Relaxed structures: Sc

Hydrostatic pressure was applied to Sc. The atoms and the lattice relaxed at each pressure.

Sc (P63/mmc), at 1.5 GPa, relaxed in PBEsol (VASP):
{"group": "P6_3/mmc", "cell": {"a": 3.251, "c": 5.036}, "sites": [["Sc", "2c", "1/3", "2/3", 0.25]]}

Sc (P63/mmc), at 3 GPa, relaxed in PBEsol (VASP):
{"group": "P6_3/mmc", "cell": {"a": 3.227, "c": 4.994}, "sites": [["Sc", "2c", "1/3", "2/3", 0.25]]}

Sc (P63/mmc), at 6 GPa, relaxed in PBE (ABINIT):
{"group": "P6_3/mmc", "cell": {"a": 3.22, "c": 5.0}, "sites": [["Sc", "2c", "1/3", "2/3", 0.25]]}

Sc (P63/mmc), at 6 GPa, relaxed in r2SCAN (VASP):
{"group": "P6_3/mmc", "cell": {"a": 3.238, "c": 5.009}, "sites": [["Sc", "2c", "1/3", "2/3", 0.25]]}
